Orthorhombic Au2TlGa3 from first principles

This crystal was derived from AuTl2 (I4/mcm) by replacing 75% of the Tl by Ga in an ordered pattern.

How was it computed?
GPAW relaxed the cell in PBE, with GPAW's PBE PAW data sets, plane waves to 550 eV, Gaussian smearing of 0.1 eV. A copy was also relaxed with the machine-learned potential PET-OMAD-S.

Computing times, on virtual CPUs of a shared server
Method | k-points | One run
PBE (GPAW) | 8×8×8 | 3 min on 2 CPUs
PET-OMAD-S | n/a | under 1 s on 1 CPU
One run is the wall time to compute the 6-atom cell from scratch, at fixed geometry with those k-points, plus any analysis of its bands, orbitals and charges, which differs between methods.

The cell's proportions changed by 25% as it relaxed. A machine-learned potential finds that this structure, once disturbed, distorts and gains at least 29 meV per atom. The density of states is a broadened average over interpolated bands, and can be 20% or more from the value at the Fermi level itself.

What does the calculation predict?
Property | Method and value
Formation energy (eV/atom) | PBE gives −0.086, PET-OMAD-S gives −0.074
Volume per atom (Å³) | PBE gives 20.73, PET-OMAD-S gives 19.23
Bulk modulus (GPa) | PET-OMAD-S gives 71
Density of states within 0.4 eV of E_F (states/eV per atom) | PBE gives 0.37

It has no band gap in PBE.

What is known of its stability?
At 0 K, PET-OMAD-S finds it unstable, with imaginary vibration in a supercell of 48 atoms (down to 26i cm⁻¹).

Where are the atoms?
Orthorhombic, Fmm2 (No. 42), with a = 5.996 Å, b = 9.364 Å, c = 8.863 Å
Au 8b (1/4, 1/4, 0.222)
Ga 4a (0, 0, 0.201), 8c (0, 0.149, 0.488)
Tl 4a (0, 0, 0.878)